Relaxed structures: Ti4Fe3Ir

Superlattices of Ti4Fe3Ir and Hf4Fe3Ir were built with (001) interfaces. Each has n planes of Ti and then n of Hf, and n was varied. Each stands free: its atoms and lattice relaxed, so the two kinds of layer share one in-plane lattice. The two pure crystals are given unstrained, in the same structure.

Ti4Fe3Ir (P4/mmm), spin-polarized, relaxed in LDA:
{"group": "P4/mmm", "cell": {"a": 2.919, "c": 11.822}, "sites": [["Fe", "1c", 0.5, 0.5, 0], ["Fe", "2h", 0.5, 0.5, 0.2447], ["Ir", "1d", 0.5, 0.5, 0.5], ["Ti", "2g", 0, 0, 0.1204], ["Ti", "2g", 0, 0, 0.3613]]}

Hf2Ti2Fe3Ir (P4mm), 2 + 2 superlattice, spin-polarized, relaxed in LDA (doubtful):
{"group": "P4mm", "cell": {"a": 2.982, "c": 12.398}, "sites": [["Fe", "1b", 0.5, 0.5, 0.2416], ["Fe", "1b", 0.5, 0.5, 0.7552], ["Fe", "1b", 0.5, 0.5, 0.984], ["Hf", "1a", 0, 0, 0.1146], ["Hf", "1a", 0, 0, 0.3686], ["Ir", "1b", 0.5, 0.5, 0.5179], ["Ti", "1a", 0, 0, 0.6444], ["Ti", "1a", 0, 0, 0.8737]]}

Hf2Ti2Fe3Ir (P4mm), 2 + 2 superlattice, spin-polarized, relaxed in r2SCAN (doubtful):
{"group": "P4mm", "cell": {"a": 3.087, "c": 12.476}, "sites": [["Fe", "1b", 0.5, 0.5, 0.2485], ["Fe", "1b", 0.5, 0.5, 0.7506], ["Fe", "1b", 0.5, 0.5, 0.9867], ["Hf", "1a", 0, 0, 0.1171], ["Hf", "1a", 0, 0, 0.3706], ["Ir", "1b", 0.5, 0.5, 0.5122], ["Ti", "1a", 0, 0, 0.6409], ["Ti", "1a", 0, 0, 0.8733]]}

Hf4Fe3Ir (P4/mmm), spin-polarized, relaxed in LDA:
{"group": "P4/mmm", "cell": {"a": 3.103, "c": 12.476}, "sites": [["Fe", "1c", 0.5, 0.5, 0], ["Fe", "2h", 0.5, 0.5, 0.2466], ["Hf", "2g", 0, 0, 0.1218], ["Hf", "2g", 0, 0, 0.3652], ["Ir", "1d", 0.5, 0.5, 0.5]]}

Hf4Fe3Ir (P4/mmm), spin-polarized, relaxed in r2SCAN:
{"group": "P4/mmm", "cell": {"a": 3.168, "c": 12.749}, "sites": [["Fe", "1c", 0.5, 0.5, 0], ["Fe", "2h", 0.5, 0.5, 0.2495], ["Hf", "2g", 0, 0, 0.122], ["Hf", "2g", 0, 0, 0.3658], ["Ir", "1d", 0.5, 0.5, 0.5]]}

Hf4Fe3Ir (P4/mmm), spin-polarized, relaxed in HSE06 (doubtful):
{"group": "P4/mmm", "cell": {"a": 3.215, "c": 13.402}, "sites": [["Fe", "1c", 0.5, 0.5, 0], ["Fe", "2h", 0.5, 0.5, 0.2535], ["Hf", "2g", 0, 0, 0.1268], ["Hf", "2g", 0, 0, 0.3741], ["Ir", "1d", 0.5, 0.5, 0.5]]}
